Relaxed structures: Rh5Ni2

In Rh5Ni2 at 2 GPa, every Rh atom was replaced by Co, Ir or Au. Each began in the structure of Rh5Ni2, and the atoms and the lattice relaxed at 2 GPa within its symmetry.

Co5Ni2 (I4/mmm), at 2 GPa, spin-polarized, relaxed in PBEsol (VASP):
{"group": "I4/mmm", "cell": {"a": 2.44, "c": 24.195}, "sites": [["Co", "2a", 0, 0, 0], ["Co", "4e", 0, 0, 0.1425], ["Co", "4e", 0, 0, 0.4287], ["Ni", "4e", 0, 0, 0.2863]]}

Ir5Ni2 (I4/mmm), at 2 GPa, relaxed in PBEsol (VASP):
{"group": "I4/mmm", "cell": {"a": 2.693, "c": 25.064}, "sites": [["Ir", "2a", 0, 0, 0], ["Ir", "4e", 0, 0, 0.1524], ["Ir", "4e", 0, 0, 0.423], ["Ni", "4e", 0, 0, 0.2802]]}

Au5Ni2 (I4/mmm), at 2 GPa, spin-polarized, relaxed in PBEsol (VASP):
{"group": "I4/mmm", "cell": {"a": 2.864, "c": 25.502}, "sites": [["Au", "2a", 0, 0, 0], ["Au", "4e", 0, 0, 0.1607], ["Au", "4e", 0, 0, 0.4198], ["Ni", "4e", 0, 0, 0.2739]]}
